Relaxed structures: WNbO4

One point defect at a time was put into WNbO4: O vacancy (next to 3 W); Nb-on-W antisite; Nb interstitial. The perfect cell has 24 atoms. Its lattice was held, and the atoms relaxed.

A neutral O vacancy (next to 3 W) in WNbO4 (P-6m2), 24-atom cell, relaxed in PBE+D3(BJ):
{"group": "P3m1", "cell": {"a": 5.784, "c": 9.857}, "sites": [["Nb", "1a", 0, 0, 0.5009], ["Nb", "3d", 0.5001, 0.0001, 0.502], ["O", "1a", 0, 0, 0.1185], ["O", "1b", "1/3", "2/3", 0.3806], ["O", "1b", "1/3", "2/3", 0.6236], ["O", "3d", 0.0031, 0.5016, 0.1213], ["O", "3d", 0.3315, 0.1657, 0.6239], ["O", "3d", 0.3338, 0.1669, 0.3803], ["O", "3d", 0.5003, 0.0006, 0.8758], ["W", "1b", "1/3", "2/3", 0.9976], ["W", "3d", 0.3339, 0.1669, 0.9972]]}

A neutral Nb-on-W antisite in WNbO4 (P-6m2), 24-atom cell, relaxed in PBE+D3(BJ):
{"group": "P-6m2", "cell": {"a": 5.784, "c": 9.857}, "sites": [["Nb", "1b", 0, 0, 0.5], ["Nb", "1c", "1/3", "2/3", 0], ["Nb", "3k", 0, 0.5, 0.5], ["O", "2g", 0, 0, 0.1213], ["O", "2h", "1/3", "2/3", 0.3786], ["O", "6n", 0.3333, 0.1666, 0.3787], ["O", "6n", 0.5041, 0.0082, 0.1221], ["W", "3j", 0.3354, 0.1677, 0]]}

A neutral Nb interstitial in WNbO4 (P-6m2), 24-atom cell, relaxed in PBE+D3(BJ):
{"group": "P3m1", "cell": {"a": 5.784, "c": 9.857}, "sites": [["Nb", "1a", 0, 0, 0.2804], ["Nb", "1b", "1/3", "2/3", 0.5081], ["Nb", "3d", 0.3401, 0.1701, 0.5099], ["O", "1b", "1/3", "2/3", 0.1109], ["O", "1b", "1/3", "2/3", 0.8648], ["O", "1c", "2/3", "1/3", 0.3817], ["O", "1c", "2/3", "1/3", 0.6349], ["O", "3d", 0.1667, 0.3334, 0.6301], ["O", "3d", 0.1748, 0.3495, 0.3717], ["O", "3d", 0.3189, 0.1595, 0.1196], ["O", "3d", 0.34, 0.17, 0.8721], ["W", "1c", "2/3", "1/3", 0.9978], ["W", "3d", 0.1689, 0.3378, 0.9873]]}
